MgScIrGe (F-43m)

MgScIrGe was built from MgScIrSn (F-43m) by replacing Sn by Ge.

The geometry is from r2SCAN (VASP, 500 eV cutoff) under symmetry constraints. Single-point runs followed with the hybrid HSE06 (VASP).

Computing times, on virtual CPUs of a shared Intel Xeon server
Method | k-points | One run
r2SCAN (VASP) | 9×9×9 | not given
SCAN (GPAW) | 9×9×9 | 2.1 min on 2 CPUs
TASK (VASP) | 9×9×9 | not given
revPBE0 (VASP) | 5×5×5 | not given
HSE06 (VASP) | 5×5×5 | not given
One run is the wall time to compute the 4-atom cell from scratch, at fixed geometry with those k-points, plus any analysis of its bands, orbitals and charges, which differs between methods.

Spin-orbit coupling is left out of the gap, though the crystal holds Ir. A mobility here is the drift mobility that phonons alone allow, with no impurities, defects or alloy disorder; a Hall mobility can be 0.6 to 2 times that. It is from the Boltzmann equation at the r2SCAN geometry, with bands fitted to a separate HSE06 run and spin–orbit coupling added. The phonons and couplings are PBEsol's, as the program for them takes no meta-GGA. The phonons are adjusted to match the speeds of sound and zone-centre vibrations of r2SCAN (VASP), and PBEsol's permittivity is lowered by a rule tuned to measured ones. In tests with r2SCAN the mobility was 0.7 to 1.2 times the highest measured one for the purest crystals (Si, Ge, GaAs and InP). Across 33 crystals this ratio was typically 1.3, as it was with PBEsol, and between 0.8 and 5 in four cases out of five. A change of under about 10% can be numerical. For electrons and holes, two kinds of valley lie so close in energy that HSE06's usual error could change the mobility greatly.

{"space_group": "F-43m (No. 216)", "abc_angstrom": [6.344, 6.344, 6.344], "angles": [90, 90, 90], "sites": [["Mg", "4c", 0.25, 0.25, 0.25], ["Sc", "4a", 0, 0, 0], ["Ge", "4b", 0, 0, 0.5], ["Ir", "4d", 0.25, 0.25, 0.75]]}

At 0 K, r2SCAN finds no imaginary vibration at the zone centre, though the machine-learned potential MACE-MPA-0 finds it unstable against strain.

Property | Method and value
Band gap (eV) | r2SCAN gives 0.62, HSE06 gives 0.86
Formation energy (eV/atom) | r2SCAN gives −0.588
Volume per atom (Å³) | r2SCAN gives 15.96
Electron mobility at 300 K (mean over directions), in cm²/(V s) | r2SCAN gives 327

In r2SCAN the gap is indirect; the valence edge is mainly Sc d. revPBE0 typically makes a semiconductor's gap 0.6 eV too wide. The hybrid revPBE0 in the program VASP disagrees on the band gap, giving 1.56 eV. All-electron LDA in the program Elk disagrees on the band gap, giving 0.22 eV.